Relaxed structures: CaTi2Ga4

In CaTi2Ga4, a fraction x of the Ga atoms was replaced by In. Every composition used one cell of 7 atoms with 4 of these sites, and the atoms and the lattice relaxed.

CaTi2Ga4 (I4/mmm), relaxed in PBEsol (our DFT code):
{"group": "I4/mmm", "cell": {"a": 6.842, "c": 5.163}, "sites": [["Ca", "2a", 0, 0, 0], ["Ga", "8h", 0.1997, 0.1997, 0.5], ["Ti", "4d", 0, 0.5, 0.25]]}

CaTi2Ga4 (I4/mmm), relaxed in LDA (VASP):
{"group": "I4/mmm", "cell": {"a": 6.791, "c": 5.046}, "sites": [["Ca", "2a", 0, 0, 0], ["Ga", "8h", 0.1995, 0.1995, 0.5], ["Ti", "4d", 0, 0.5, 0.25]]}

CaTi2Ga4 (I4/mmm), relaxed in SCAN+rVV10 (VASP):
{"group": "I4/mmm", "cell": {"a": 6.827, "c": 5.273}, "sites": [["Ca", "2a", 0, 0, 0], ["Ga", "8h", 0.1995, 0.1995, 0.5], ["Ti", "4d", 0, 0.5, 0.25]]}

CaTi2Ga4 (I4/mmm), relaxed in r2SCAN+SOC (our DFT code):
{"group": "I4/mmm", "cell": {"a": 6.856, "c": 5.279}, "sites": [["Ca", "2a", 0, 0, 0], ["Ga", "8h", 0.1992, 0.1992, 0.5], ["Ti", "4d", 0, 0.5, 0.25]]}

CaTi2Ga4 (I4/mmm), relaxed in HSE03 (our DFT code):
{"group": "I4/mmm", "cell": {"a": 6.875, "c": 5.318}, "sites": [["Ca", "2a", 0, 0, 0], ["Ga", "8h", 0.2003, 0.2003, 0.5], ["Ti", "4d", 0, 0.5, 0.25]]}

CaTi2Ga4 (I4/mmm), relaxed in HSE06 (our DFT code):
{"group": "I4/mmm", "cell": {"a": 6.861, "c": 5.327}, "sites": [["Ca", "2a", 0, 0, 0], ["Ga", "8h", 0.2003, 0.2003, 0.5], ["Ti", "4d", 0, 0.5, 0.25]]}

CaTi2InGa3 (Fmm2), relaxed in PBEsol (our DFT code):
{"group": "Fmm2", "cell": {"a": 5.287, "b": 9.98, "c": 9.732}, "sites": [["Ca", "4a", 0, 0, 0.9969], ["Ga", "4a", 0, 0, 0.6927], ["Ga", "8c", 0, 0.2091, 0.5026], ["In", "4a", 0, 0, 0.3073], ["Ti", "8b", 0.25, 0.25, 0.249]]}

CaTi2InGa3 (Fmm2), relaxed in SCAN+rVV10 (VASP):
{"group": "Fmm2", "cell": {"a": 5.358, "b": 9.98, "c": 9.708}, "sites": [["Ca", "4a", 0, 0, 0.9965], ["Ga", "4a", 0, 0, 0.6917], ["Ga", "8c", 0, 0.2084, 0.5027], ["In", "4a", 0, 0, 0.3084], ["Ti", "8b", 0.25, 0.25, 0.249]]}

CaTi2In2Ga2 (Imm2), relaxed in PBEsol (our DFT code):
{"group": "Imm2", "cell": {"a": 5.37, "b": 7.14, "c": 7.092}, "sites": [["Ca", "2a", 0, 0, 0.9902], ["Ga", "4d", 0, 0.3025, 0.7055], ["In", "4d", 0, 0.2947, 0.3004], ["Ti", "4c", 0.2487, 0.5, 0.9991]]}

CaTi2In2Ga2 (Imm2), relaxed in LDA (VASP):
{"group": "Imm2", "cell": {"a": 5.263, "b": 7.08, "c": 7.032}, "sites": [["Ca", "2a", 0, 0, 0.9906], ["Ga", "4d", 0, 0.3027, 0.7051], ["In", "4d", 0, 0.295, 0.3006], ["Ti", "4c", 0.2487, 0.5, 0.9989]]}

CaTi2In2Ga2 (Imm2), relaxed in SCAN+rVV10 (VASP):
{"group": "Imm2", "cell": {"a": 5.401, "b": 7.152, "c": 7.102}, "sites": [["Ca", "2a", 0, 0, 0.9893], ["Ga", "4d", 0, 0.3046, 0.7049], ["In", "4d", 0, 0.2943, 0.3008], ["Ti", "4c", 0.2489, 0.5, 0.9997]]}

CaTi2In2Ga2 (Imm2), relaxed in r2SCAN+SOC (our DFT code):
{"group": "Imm2", "cell": {"a": 5.458, "b": 7.18, "c": 7.131}, "sites": [["Ca", "2a", 0, 0, 0.9899], ["Ga", "4d", 0, 0.3024, 0.7058], ["In", "4d", 0, 0.2944, 0.3002], ["Ti", "4c", 0.2486, 0.5, 0.999]]}

CaTi2In2Ga2 (Imm2), relaxed in HSE03 (our DFT code):
{"group": "Imm2", "cell": {"a": 5.496, "b": 7.182, "c": 7.14}, "sites": [["Ca", "2a", 0, 0, 0.9898], ["Ga", "4d", 0, 0.3017, 0.7063], ["In", "4d", 0, 0.2939, 0.2996], ["Ti", "4c", 0.2486, 0.5, 0.9992]]}

CaTi2In2Ga2 (Imm2), relaxed in HSE06 (our DFT code):
{"group": "Imm2", "cell": {"a": 5.499, "b": 7.168, "c": 7.127}, "sites": [["Ca", "2a", 0, 0, 0.9897], ["Ga", "4d", 0, 0.3017, 0.7063], ["In", "4d", 0, 0.2939, 0.2996], ["Ti", "4c", 0.2485, 0.5, 0.9992]]}

CaTi2In3Ga (Fmm2), relaxed in PBEsol (our DFT code):
{"group": "Fmm2", "cell": {"a": 5.483, "b": 10.096, "c": 10.337}, "sites": [["Ca", "4a", 0, 0, 0.0071], ["Ga", "4a", 0, 0, 0.2899], ["In", "4a", 0, 0, 0.7123], ["In", "8c", 0, 0.1942, 0.496], ["Ti", "8b", 0.25, 0.25, 0.2493]]}

CaTi2In3Ga (Fmm2), relaxed in SCAN+rVV10 (VASP):
{"group": "Fmm2", "cell": {"a": 5.511, "b": 10.113, "c": 10.337}, "sites": [["Ca", "4a", 0, 0, 0.0061], ["Ga", "4a", 0, 0, 0.2905], ["In", "4a", 0, 0, 0.7109], ["In", "8c", 0, 0.1943, 0.4967], ["Ti", "8b", 0.25, 0.25, 0.2496]]}

CaTi2In4 (I4/mmm), relaxed in PBEsol (our DFT code):
{"group": "I4/mmm", "cell": {"a": 7.346, "c": 5.571}, "sites": [["Ca", "2a", 0, 0, 0], ["In", "8h", 0.2034, 0.2034, 0.5], ["Ti", "4d", 0, 0.5, 0.25]]}

CaTi2In4 (I4/mmm), relaxed in SCAN+rVV10 (VASP):
{"group": "I4/mmm", "cell": {"a": 7.35, "c": 5.624}, "sites": [["Ca", "2a", 0, 0, 0], ["In", "8h", 0.2031, 0.2031, 0.5], ["Ti", "4d", 0, 0.5, 0.25]]}

CaTi2In4 (I4/mmm), relaxed in r2SCAN+SOC (our DFT code):
{"group": "I4/mmm", "cell": {"a": 7.402, "c": 5.648}, "sites": [["Ca", "2a", 0, 0, 0], ["In", "8h", 0.2037, 0.2037, 0.5], ["Ti", "4d", 0, 0.5, 0.25]]}

CaTi2In4 (I4/mmm), relaxed in HSE03 (our DFT code):
{"group": "I4/mmm", "cell": {"a": 7.404, "c": 5.673}, "sites": [["Ca", "2a", 0, 0, 0], ["In", "8h", 0.204, 0.204, 0.5], ["Ti", "4d", 0, 0.5, 0.25]]}

CaTi2In4 (I4/mmm), relaxed in HSE06 (our DFT code):
{"group": "I4/mmm", "cell": {"a": 7.391, "c": 5.675}, "sites": [["Ca", "2a", 0, 0, 0], ["In", "8h", 0.2041, 0.2041, 0.5], ["Ti", "4d", 0, 0.5, 0.25]]}

CaTi2In4 (I4/mmm), relaxed in LDA (CP2K):
{"group": "I4/mmm", "cell": {"a": 7.272, "c": 5.512}, "sites": [["Ca", "2a", 0, 0, 0], ["In", "8h", 0.2032, 0.2032, 0.5], ["Ti", "4d", 0, 0.5, 0.25]]}
